Relaxed structures: GaAlP2

Biaxial strain was applied to GaAlP2 in the (11-20) plane. Positive strain is tensile. Indices refer to the conventional cell of the ordered crystal (R3m). On the cubic axes of the simpler crystal in which Al and Ga aren't told apart, (11-20) is of the type {110}. The atoms and the rest of the lattice relaxed, so that the only stress is the imposed one.

GaAlP2 (R3m), relaxed in PBE (VASP):
{"group": "R3m", "cell": {"a": 3.893, "c": 76.258}, "sites": [["Al", "3a", 0, 0, 0.375], ["Al", "3a", 0, 0, 0.75], ["Al", "3a", 0, 0, 0.875], ["Al", "3a", 0, 0, 0], ["Ga", "3a", 0, 0, 0.125], ["Ga", "3a", 0, 0, 0.25], ["Ga", "3a", 0, 0, 0.5], ["Ga", "3a", 0, 0, 0.625], ["P", "3a", 0, 0, 0.0313], ["P", "3a", 0, 0, 0.1562], ["P", "3a", 0, 0, 0.2812], ["P", "3a", 0, 0, 0.4063], ["P", "3a", 0, 0, 0.5313], ["P", "3a", 0, 0, 0.6563], ["P", "3a", 0, 0, 0.7812], ["P", "3a", 0, 0, 0.9062]]}

GaAlP2 (R3m), +1% biaxial strain in the (11-20) plane, relaxed in PBE (VASP):
{"group": "Cm", "cell": {"a": 6.811, "b": 3.873, "c": 25.774, "beta": 95.05}, "sites": [["Al", "2a", 0.2493, 0.5, 0.2501], ["Al", "2a", 0.3743, 0.5, 0.625], ["Al", "2a", 0.3744, 0, 0.1252], ["Al", "2a", 0.4994, 0.5, 0.0001], ["Ga", "2a", 0.1244, 0, 0.3751], ["Ga", "2a", 0.1244, 0.5, 0.8751], ["Ga", "2a", 0.2495, 0, 0.7502], ["Ga", "2a", 0.4994, 0, 0.5001], ["P", "2a", 0.0319, 0, 0.0937], ["P", "2a", 0.032, 0.5, 0.5939], ["P", "2a", 0.1568, 0, 0.4686], ["P", "2a", 0.157, 0.5, 0.9689], ["P", "2a", 0.2817, 0.5, 0.3434], ["P", "2a", 0.2818, 0, 0.8436], ["P", "2a", 0.4068, 0.5, 0.7184], ["P", "2a", 0.4069, 0, 0.2187]]}

GaAlP2 (R3m), +2% biaxial strain in the (11-20) plane, relaxed in PBE (VASP):
{"group": "Cm", "cell": {"a": 6.879, "b": 3.854, "c": 26.029, "beta": 95.05}, "sites": [["Al", "2a", 0.001, 0, 0.9998], ["Al", "2a", 0.126, 0.5, 0.8747], ["Al", "2a", 0.1262, 0, 0.3749], ["Al", "2a", 0.2512, 0, 0.7499], ["Ga", "2a", 0.0012, 0.5, 0.4998], ["Ga", "2a", 0.2511, 0.5, 0.2497], ["Ga", "2a", 0.376, 0, 0.1248], ["Ga", "2a", 0.3762, 0.5, 0.6248], ["P", "2a", 0.0925, 0.5, 0.7814], ["P", "2a", 0.0928, 0, 0.2817], ["P", "2a", 0.2177, 0.5, 0.1565], ["P", "2a", 0.2179, 0, 0.6567], ["P", "2a", 0.3423, 0, 0.0312], ["P", "2a", 0.3429, 0.5, 0.5315], ["P", "2a", 0.4674, 0.5, 0.9064], ["P", "2a", 0.4674, 0, 0.4062]]}

GaAlP2 (R3m), +3% biaxial strain in the (11-20) plane, relaxed in PBE (VASP):
{"group": "Cm", "cell": {"a": 6.946, "b": 3.838, "c": 26.284, "beta": 95.05}, "sites": [["Al", "2a", 0.0015, 0, 0.9996], ["Al", "2a", 0.1267, 0.5, 0.8747], ["Al", "2a", 0.1267, 0, 0.3748], ["Al", "2a", 0.2519, 0, 0.7498], ["Ga", "2a", 0.0015, 0.5, 0.4998], ["Ga", "2a", 0.2513, 0.5, 0.2496], ["Ga", "2a", 0.3762, 0, 0.1246], ["Ga", "2a", 0.3766, 0.5, 0.6248], ["P", "2a", 0.0923, 0.5, 0.7816], ["P", "2a", 0.0923, 0, 0.2818], ["P", "2a", 0.2171, 0.5, 0.1565], ["P", "2a", 0.2176, 0, 0.6569], ["P", "2a", 0.3418, 0, 0.0312], ["P", "2a", 0.3424, 0.5, 0.5316], ["P", "2a", 0.467, 0, 0.4063], ["P", "2a", 0.4671, 0.5, 0.9065]]}

GaAlP2 (R3m), +3% biaxial strain in the (11-20) plane, other dimensions held, relaxed in PBE (VASP):
{"group": "Cm", "cell": {"a": 6.946, "b": 3.893, "c": 26.284, "beta": 95.05}, "sites": [["Al", "2a", 0.2486, 0.5, 0.25], ["Al", "2a", 0.3738, 0, 0.1252], ["Al", "2a", 0.3739, 0.5, 0.6251], ["Al", "2a", 0.499, 0.5, 0.0003], ["Ga", "2a", 0.124, 0, 0.3751], ["Ga", "2a", 0.1243, 0.5, 0.8753], ["Ga", "2a", 0.2492, 0, 0.7502], ["Ga", "2a", 0.4992, 0, 0.5001], ["P", "2a", 0.0322, 0, 0.0937], ["P", "2a", 0.0324, 0.5, 0.5939], ["P", "2a", 0.1572, 0, 0.4684], ["P", "2a", 0.1575, 0.5, 0.969], ["P", "2a", 0.2819, 0.5, 0.3432], ["P", "2a", 0.2824, 0, 0.8436], ["P", "2a", 0.4071, 0, 0.2185], ["P", "2a", 0.4072, 0.5, 0.7183]]}
